Relaxed structures: C

The amount of N in a sheet of strained C was varied, by putting it in place of one C atom in cells of 32, 18 and 8 atoms. In each cell the atoms relaxed at a fixed lattice.

A sheet of C, under +1.5% of biaxial strain in its plane, relaxed in PBEsol (VASP):
2
Lattice="-2.4977 0 0 1.2489 -2.1631 0 0 0 13.0005" pbc="T T F"
C -1.249 -0.721 6.5
C 0 0 6.5

N substituting for C in a sheet of C, under +1.5% of biaxial strain in its plane, 3.12% N, spin-polarized, relaxed in PBEsol (VASP):
32
Lattice="-9.9908 0 0 4.9954 -8.6523 0 0 0 13.0005" pbc="T T F"
C -2.504 -8.65 6.5
C 0.006 -8.65 6.5
C -5.002 -7.22 6.5
C -2.498 -7.211 6.5
C 0 -7.211 6.5
C 2.504 -7.22 6.5
C -6.244 -6.485 6.5
C -3.748 -6.496 6.5
C -1.249 -6.489 6.5
C 1.25 -6.496 6.5
C -6.244 -5.051 6.5
C -3.748 -5.046 6.5
C -1.249 -5.047 6.5
C 1.25 -5.046 6.5
C -4.992 -4.328 6.5
C -2.492 -4.322 6.5
C -0.005 -4.322 6.5
C 2.494 -4.328 6.5
C -7.497 -2.882 6.5
C -4.992 -2.882 6.5
C -2.493 -2.874 6.5
C -0.005 -2.874 6.5
C -8.738 -2.165 6.5
C -6.244 -2.159 6.5
C -3.75 -2.165 6.5
C -1.249 -2.154 6.5
C -8.754 -0.722 6.5
C -6.244 -0.723 6.5
C -3.735 -0.722 6.5
N -1.249 -0.721 6.5
C -2.489 -0.005 6.5
C -0.008 -0.005 6.5

N substituting for C in a sheet of C, under +1.5% of biaxial strain in its plane, 5.56% N, spin-polarized, relaxed in PBEsol (VASP):
18
Lattice="-7.4931 0 0 3.7466 -6.4892 0 0 0 13.0005" pbc="T T F"
C -1.249 -6.485 6.5
C -3.752 -5.053 6.5
C 1.254 -5.053 6.5
C -1.249 -5.047 6.5
C -4.995 -4.324 6.5
C -2.494 -4.328 6.5
C -0.003 -4.328 6.5
C -4.995 -2.884 6.5
C -2.495 -2.876 6.5
C -0.003 -2.876 6.5
C -6.242 -2.164 6.5
C -3.748 -2.164 6.5
C -1.249 -2.159 6.5
C -6.252 -0.722 6.5
C -3.739 -0.722 6.5
N -1.249 -0.721 6.5
C -2.494 -0.002 6.5
C -0.003 -0.002 6.5

N substituting for C in a sheet of C, under +1.5% of biaxial strain in its plane, 12.5% N, spin-polarized, relaxed in PBEsol (VASP):
8
Lattice="-4.9954 0 0 2.4977 -4.3261 0 0 0 13.0005" pbc="T T F"
C -2.503 -2.881 6.5
C 0.005 -2.881 6.5
C -1.249 -2.163 6.5
C 1.249 -2.163 6.5
C -3.747 -0.727 6.5
N -1.249 -0.721 6.5
C -2.498 0 6.5
C 0 0 6.5
